Relaxed structures: Mo4SSeTe6

A uniaxial stress strained Mo4SSeTe6 along [11-20]. Positive strain is tensile. The atoms and the rest of the lattice relaxed, so that the only stress is the imposed one.

Mo4SSeTe6 (P3m1), +0.75% uniaxial strain along [11-20], relaxed in rev-vdW-DF2 (VASP):
{"group": "Cm", "cell": {"a": 5.981, "b": 3.483, "c": 27.372, "beta": 90.0}, "sites": [["Mo", "2a", 0.1657, 0.5, 0.3781], ["Mo", "2a", 0.1673, 0.5, 0.8734], ["Mo", "2a", 0.3332, 0, 0.1335], ["Mo", "2a", 0.334, 0, 0.6127], ["S", "2a", 0.1678, 0.5, 0.5603], ["Se", "2a", 0.1671, 0.5, 0.1923], ["Te", "2a", 0.1672, 0.5, 0.0659], ["Te", "2a", 0.1679, 0.5, 0.6808], ["Te", "2a", 0.3316, 0, 0.3108], ["Te", "2a", 0.3316, 0, 0.4453], ["Te", "2a", 0.3333, 0, 0.8062], ["Te", "2a", 0.3333, 0, 0.9407]]}

Mo4SSeTe6 (P3m1), +1.5% uniaxial strain along [11-20], relaxed in rev-vdW-DF2 (VASP):
{"group": "Cm", "cell": {"a": 5.971, "b": 3.509, "c": 27.331, "beta": 90.0}, "sites": [["Mo", "2a", 0.1655, 0.5, 0.378], ["Mo", "2a", 0.1669, 0.5, 0.8735], ["Mo", "2a", 0.3338, 0, 0.6128], ["Mo", "2a", 0.3341, 0, 0.1334], ["S", "2a", 0.1683, 0.5, 0.5603], ["Se", "2a", 0.1687, 0.5, 0.1922], ["Te", "2a", 0.1685, 0.5, 0.6808], ["Te", "2a", 0.1688, 0.5, 0.0659], ["Te", "2a", 0.3306, 0, 0.3109], ["Te", "2a", 0.3307, 0, 0.4452], ["Te", "2a", 0.3321, 0, 0.8063], ["Te", "2a", 0.3321, 0, 0.9407]]}

Mo4SSeTe6 (P3m1), +2.25% uniaxial strain along [11-20], relaxed in rev-vdW-DF2 (VASP):
{"group": "Cm", "cell": {"a": 5.96, "b": 3.535, "c": 27.296, "beta": 90.0}, "sites": [["Mo", "2a", 0.1654, 0.5, 0.378], ["Mo", "2a", 0.1664, 0.5, 0.8734], ["Mo", "2a", 0.3342, 0, 0.1335], ["Mo", "2a", 0.3345, 0, 0.6127], ["S", "2a", 0.1696, 0.5, 0.5603], ["Se", "2a", 0.1695, 0.5, 0.1922], ["Te", "2a", 0.1696, 0.5, 0.066], ["Te", "2a", 0.1697, 0.5, 0.6807], ["Te", "2a", 0.3298, 0, 0.3109], ["Te", "2a", 0.3298, 0, 0.4451], ["Te", "2a", 0.3308, 0, 0.8063], ["Te", "2a", 0.3308, 0, 0.9406]]}

Mo4SSeTe6 (P3m1), +2.25% uniaxial strain along [11-20], other dimensions held, relaxed in rev-vdW-DF2 (VASP):
{"group": "Cm", "cell": {"a": 5.988, "b": 3.535, "c": 27.445, "beta": 90.0}, "sites": [["Mo", "2a", 0.166, 0.5, 0.378], ["Mo", "2a", 0.1665, 0.5, 0.8735], ["Mo", "2a", 0.3339, 0, 0.1336], ["Mo", "2a", 0.334, 0, 0.6126], ["S", "2a", 0.1688, 0.5, 0.5606], ["Se", "2a", 0.1689, 0.5, 0.192], ["Te", "2a", 0.1689, 0.5, 0.6802], ["Te", "2a", 0.1689, 0.5, 0.0665], ["Te", "2a", 0.3308, 0, 0.3113], ["Te", "2a", 0.3308, 0, 0.4447], ["Te", "2a", 0.3313, 0, 0.8068], ["Te", "2a", 0.3313, 0, 0.9402]]}
